Crystal record: GaAlBiSb (P3m1)

GaAlBiSb was built from GaAlBi2 (P3m1; itself made from GaN by substitution) by making a 1 + 1 superlattice of Bi and Sb (0001) planes.

VASP relaxed the cell in PBEsol, with PBE PAW potentials (Al, Ga_d, Sb, Bi_d), a 450 eV cutoff, Gaussian smearing of 0.1 eV. That geometry also served for the hybrid HSE06 (VASP). A copy was also relaxed with the machine-learned potential PET-OMat-S.

Computing times, on virtual CPUs of a shared server
Method | k-points | One run
PBEsol (VASP) | 8×8×4 | 37 s on 1 CPU
r2SCAN+D4 (VASP) | 8×8×4 | 2 min on 1 CPU
HSE06 (VASP) | 5×5×3 | 6.4 min on 2 CPUs
PET-OMat-S | n/a | under 1 s on 1 CPU
One run is the wall time to compute the 4-atom cell from scratch, at fixed geometry with those k-points, plus any analysis of its bands, orbitals and charges, which differs between methods.

Spin-orbit coupling is left out of the properties listed below, though the crystal holds Bi.

data_GaAlBiSb
_symmetry_space_group_name_H-M 'P3m1'
_symmetry_Int_Tables_number 156
_cell_length_a 4.394
_cell_length_b 4.394
_cell_length_c 7.25
_cell_angle_alpha 90
_cell_angle_beta 90
_cell_angle_gamma 120
loop_
_atom_site_label
_atom_site_fract_x
_atom_site_fract_y
_atom_site_fract_z
Al1 0.6667 0.3333 0.5058
Ga1 0 0 0.9952
Sb1 0.6667 0.3333 0.8764
Bi1 0 0 0.3726

At 0 K, PBEsol finds no imaginary vibration at the zone centre.

Property | PBEsol | HSE06 | PET-OMat-S
Band gap (eV) | 0.00 | 0.32 | n/a
Formation energy (eV/atom) | 0.009 | n/a | −0.014
Volume per atom (Å³) | 30.30 | n/a | 31.89
Bulk modulus (GPa) | 47 | n/a | 40
Shear modulus (GPa) | 25 | n/a | 23

It has no band gap in PBEsol.